Relaxed structures: W2Mo

Biaxial strain was applied to W2Mo in the (001) plane. Positive strain is tensile. Indices refer to the conventional cell of the ordered crystal (Cmcm). On the cubic axes of the simpler crystal in which Mo and W aren't told apart, (001) is of the type {110}. The atoms and the rest of the lattice relaxed, so that the only stress is the imposed one.

W2Mo (Cmcm), relaxed in r2SCAN:
{"group": "Cmcm", "cell": {"a": 3.162, "b": 13.414, "c": 4.473}, "sites": [["Mo", "4c", 0, 0.4168, 0.75], ["W", "4c", 0, 0.0833, 0.75], ["W", "4c", 0, 0.2501, 0.25]]}

W2Mo (Cmcm), relaxed in PBEsol:
{"group": "Cmcm", "cell": {"a": 3.146, "b": 13.349, "c": 4.448}, "sites": [["Mo", "4c", 0, 0.4169, 0.75], ["W", "4c", 0, 0.0832, 0.75], ["W", "4c", 0, 0.25, 0.25]]}

W2Mo (Cmcm), +0.8% biaxial strain in the (001) plane, relaxed in r2SCAN:
{"group": "Cmcm", "cell": {"a": 3.188, "b": 13.521, "c": 4.443}, "sites": [["Mo", "4c", 0, 0.4168, 0.75], ["W", "4c", 0, 0.0834, 0.75], ["W", "4c", 0, 0.2501, 0.25]]}

W2Mo (Cmcm), +0.8% biaxial strain in the (001) plane, relaxed in PBEsol:
{"group": "Cmcm", "cell": {"a": 3.171, "b": 13.456, "c": 4.418}, "sites": [["Mo", "4c", 0, 0.4169, 0.75], ["W", "4c", 0, 0.0833, 0.75], ["W", "4c", 0, 0.2501, 0.25]]}

W2Mo (Cmcm), +1.6% biaxial strain in the (001) plane, relaxed in r2SCAN:
{"group": "Cmcm", "cell": {"a": 3.213, "b": 13.628, "c": 4.413}, "sites": [["Mo", "4c", 0, 0.4168, 0.75], ["W", "4c", 0, 0.0834, 0.75], ["W", "4c", 0, 0.2502, 0.25]]}

W2Mo (Cmcm), +1.6% biaxial strain in the (001) plane, relaxed in PBEsol:
{"group": "Cmcm", "cell": {"a": 3.196, "b": 13.562, "c": 4.387}, "sites": [["Mo", "4c", 0, 0.4169, 0.75], ["W", "4c", 0, 0.0833, 0.75], ["W", "4c", 0, 0.2501, 0.25]]}

W2Mo (Cmcm), +2.4% biaxial strain in the (001) plane, relaxed in r2SCAN:
{"group": "Cmcm", "cell": {"a": 3.238, "b": 13.736, "c": 4.383}, "sites": [["Mo", "4c", 0, 0.4168, 0.75], ["W", "4c", 0, 0.0835, 0.75], ["W", "4c", 0, 0.2502, 0.25]]}

W2Mo (Cmcm), +2.4% biaxial strain in the (001) plane, relaxed in PBEsol:
{"group": "Cmcm", "cell": {"a": 3.221, "b": 13.669, "c": 4.357}, "sites": [["Mo", "4c", 0, 0.4169, 0.75], ["W", "4c", 0, 0.0834, 0.75], ["W", "4c", 0, 0.2502, 0.25]]}

W2Mo (Cmcm), +2.4% biaxial strain in the (001) plane, other dimensions held, relaxed in r2SCAN:
{"group": "Cmcm", "cell": {"a": 3.238, "b": 13.736, "c": 4.473}, "sites": [["Mo", "4c", 0, 0.4168, 0.75], ["W", "4c", 0, 0.0835, 0.75], ["W", "4c", 0, 0.2503, 0.25]]}

W2Mo (Cmcm), +2.4% biaxial strain in the (001) plane, other dimensions held, relaxed in PBEsol:
{"group": "Cmcm", "cell": {"a": 3.221, "b": 13.669, "c": 4.448}, "sites": [["Mo", "4c", 0, 0.4169, 0.75], ["W", "4c", 0, 0.0834, 0.75], ["W", "4c", 0, 0.2502, 0.25]]}
